HfPtTi2S8 (P3m1)

This crystal was built from HfZrTi2S8 (P3m1; itself made from HfS2 by substitution) by replacing Zr by Pt.

How was it computed?
r2SCAN+rVV10: meta-GGA DFT (our DFT code), gave the structure
HSE06: hybrid DFT (our DFT code), at the r2SCAN+rVV10 geometry

Computing times, on virtual CPUs of a shared AMD EPYC server
Method | k-points | One run
r2SCAN+rVV10 (our DFT code) | 11×11×2 | 89 s on 1 CPU
r2SCAN (our DFT code) | 11×11×2 | 67 s on 1 CPU
LC-ωPBE (VASP) | 6×6×1 | not given
HSE06 (our DFT code) | 6×6×1 | 64 s on 2 CPUs
One run is the wall time to compute the 12-atom cell from scratch, at fixed geometry with those k-points, plus any analysis of its bands, orbitals and charges, which differs between methods.

Spin-orbit coupling is left out of the properties listed below, though the crystal holds Pt. The formation energy's elemental references include the S8 molecule.

Where are the atoms?
Trigonal, P3m1 (No. 156), with a = 3.506 Å, c = 22.636 Å
S 1c (2/3, 1/3, 0.1934), 1b (1/3, 2/3, 0.0640), 1c (2/3, 1/3, 0.4407), 1b (1/3, 2/3, 0.3143), 1c (2/3, 1/3, 0.6806), 1b (1/3, 2/3, 0.5513), 1c (2/3, 1/3, 0.9433), 1b (1/3, 2/3, 0.8124)
Ti 1a (0, 0, 0.0037), 1a (0, 0, 0.2538)
Pt 1a (0, 0, 0.4960)
Hf 1a (0, 0, 0.7465)

What is known of its stability?
At 0 K, r2SCAN+rVV10 finds no imaginary vibration at the zone centre.

What does the calculation predict?
Band gap (eV): r2SCAN+rVV10 gives 0.38, HSE06 gives 0.91
Formation energy (eV/atom): r2SCAN+rVV10 gives −1.383
Volume per atom (Å³): r2SCAN+rVV10 gives 20.08

In r2SCAN+rVV10 the gap is indirect; the valence edge is mainly S p; the conduction edge is mainly Ti d. LC-ωPBE typically makes a semiconductor's gap 4.5 eV too wide. The hybrid LC-ωPBE in the program VASP disagrees on the band gap, giving 5.29 eV. Local-orbital LDA in the program SIESTA disagrees on the band gap, giving 0.00 eV. SCAN+rVV10 in the program VASP has no result, as its relaxation didn't settle in 14 steps. The tight-binding model GFN1-xTB has no result, as it failed a test of convergence.